Relaxed structures: RhAl

In RhAl, one Rh atom in 16 was replaced by Fe or Ga. All runs used one cell of 32 atoms, in which the atoms and the lattice relaxed.

Fe substituting for Rh in RhAl (Pm-3m), 1 in 16, relaxed in PBE (Quantum ESPRESSO):
{"group": "Fm-3m", "cell": {"a": 11.975}, "sites": [["Al", "32f", 0.1223, 0.1223, 0.3777], ["Al", "32f", 0.1254, 0.1254, 0.1254], ["Fe", "4b", 0, 0, 0.5], ["Rh", "4a", 0, 0, 0], ["Rh", "8c", 0.25, 0.25, 0.25], ["Rh", "24d", 0, 0.25, 0.25], ["Rh", "24e", 0, 0, 0.2495]]}

Ga substituting for Rh in RhAl (Pm-3m), 1 in 16, relaxed in PBE (Quantum ESPRESSO):
{"group": "Fm-3m", "cell": {"a": 12.051}, "sites": [["Al", "32f", 0.1238, 0.1238, 0.1238], ["Al", "32f", 0.1274, 0.1274, 0.3726], ["Ga", "4b", 0, 0, 0.5], ["Rh", "4a", 0, 0, 0], ["Rh", "8c", 0.25, 0.25, 0.25], ["Rh", "24d", 0, 0.25, 0.25], ["Rh", "24e", 0, 0, 0.2515]]}
